Crystal record: In2Ga2Sb3As (C2)

In2Ga2Sb3As was built from InGaAs2 (I-42d) by replacing 75% of the As by Sb in an ordered pattern.

r2SCAN: meta-GGA DFT (our DFT code), gave the structure
HSE06: hybrid DFT (our DFT code), relaxed for itself
PBEsol: plane-wave DFT (our DFT code), relaxed for itself

Computing times, on virtual CPUs of a shared AMD EPYC server
Method | k-points | One run
r2SCAN (our DFT code) | 6×6×6 | 3.1 min on 1 CPU
PBEsol (our DFT code) | 6×6×6 | 1.9 min on 1 CPU
PBE0 (VASP) | 3×3×3 | not given
HSE06 (our DFT code) | 3×3×3 | 88 s on 1 CPU
One run is the wall time to compute the 8-atom cell from scratch, at fixed geometry with those k-points, plus any analysis of its bands, orbitals and charges, which differs between methods. Semilocal runs correct the energies, forces and stresses of HSE06 (our DFT code) for a coarse k-mesh, and a single run's time leaves them out.

Spin-orbit coupling is left out of the properties listed below, though the crystal holds Sb. The HSE06 k-mesh is coarse, which can put its gap about 0.05 eV off.

The crystal is monoclinic (C2). Its primitive cell in JSON:
{"lattice_angstrom": [[-3.122, 3.1017, 6.1822], [3.122, -3.1388, 6.2009], [3.122, 3.1388, -6.2009]], "species": ["Ga", "Ga", "Sb", "Sb", "Sb", "As", "In", "In"], "fractional": [[0.2321, 0.7337, 0.4755], [0.5179, 0.4934, 0.0016], [0.6014, 0.6243, 0.4756], [0.375, 0.8511, 0.9761], [0.1486, 0.1242, 0.5229], [0.875, 0.3976, 0.0226], [0.7571, 0.259, 0.5238], [0.9929, 0.0166, 0.0019]]}

Property | r2SCAN | HSE06 | PBEsol
Band gap (eV) | 0.12 | 0.42 | 0.00
Formation energy (eV/atom) | −0.266 | −0.264 | −0.122
Volume per atom (Å³) | 30.16 | 30.17 | 29.79
Bulk modulus (GPa) | n/a | n/a | 50

The r2SCAN gap is so narrow that the bands may be crossed or inverted. PBE0 typically makes a semiconductor's gap 0.5 eV too wide. The hybrid PBE0 in the program VASP disagrees on the band gap, giving 0.95 eV.

At 0 K, r2SCAN finds no imaginary vibration at the zone centre. Its r2SCAN energy of mixing from InGaAs2 and InGaSb2 in the I-42d structure is +13 meV/atom.